Relaxed structures: MgO

In MgO, one Mg atom in 12 was replaced by Li, Sb or Au. All runs used one cell of 24 atoms, in which the atoms and the lattice relaxed.

Li substituting for Mg in MgO (Pm-3n), 1 in 12, relaxed in PBE (VASP):
{"group": "I-42m", "cell": {"a": 7.925, "c": 11.321}, "sites": [["Li", "2a", 0, 0, 0], ["Mg", "2b", 0, 0, 0.5], ["Mg", "4e", 0, 0, 0.2483], ["Mg", "16j", 0.1219, 0.3742, 0.8752], ["O", "4c", 0, 0.5, 0], ["O", "4d", 0, 0.5, 0.25], ["O", "8i", 0.1251, 0.1251, 0.3756], ["O", "8i", 0.1261, 0.1261, 0.8706]]}

Sb substituting for Mg in MgO (Pm-3n), 1 in 12, spin-polarized, relaxed in PBE (VASP):
{"group": "I-42m", "cell": {"a": 7.987, "c": 11.616}, "sites": [["Mg", "2b", 0, 0, 0.5], ["Mg", "4e", 0, 0, 0.2645], ["Mg", "16j", 0.1208, 0.374, 0.3732], ["O", "4c", 0, 0.5, 0], ["O", "4d", 0, 0.5, 0.25], ["O", "8i", 0.1261, 0.1261, 0.3822], ["O", "8i", 0.1292, 0.1292, 0.8493], ["Sb", "2a", 0, 0, 0]]}

Au substituting for Mg in MgO (Pm-3n), 1 in 12, spin-polarized, relaxed in PBE (VASP):
24
Lattice="5.7047 0.0699 5.6337 -0.0335 5.7348 5.7378 0.0015 -5.5593 5.5623" pbc="T T T"
Au 1.41 0.449 2.399
O 3.04 0.099 4.294
O 1.415 -2.757 5.617
Mg 2.841 -1.344 5.644
Mg 2.84 1.485 5.673
O 1.397 2.882 5.712
O 2.778 0.062 7.063
O 5.497 -1.36 8.39
O 0.022 -1.305 8.455
Mg 4.168 0.049 8.485
Mg 1.397 0.122 8.475
O 0.016 1.535 8.534
O 5.43 1.555 8.595
Mg 5.694 -2.712 9.837
O 2.772 0.141 9.903
Mg 5.665 2.971 9.969
O 4.269 -2.669 11.248
Mg 2.834 -1.301 11.256
Mg 2.83 1.573 11.28
O 4.232 2.978 11.34
Mg 5.669 -2.612 12.655
O 3.069 0.071 12.672
Mg 5.661 2.991 12.742
Mg 4.329 0.182 14.182
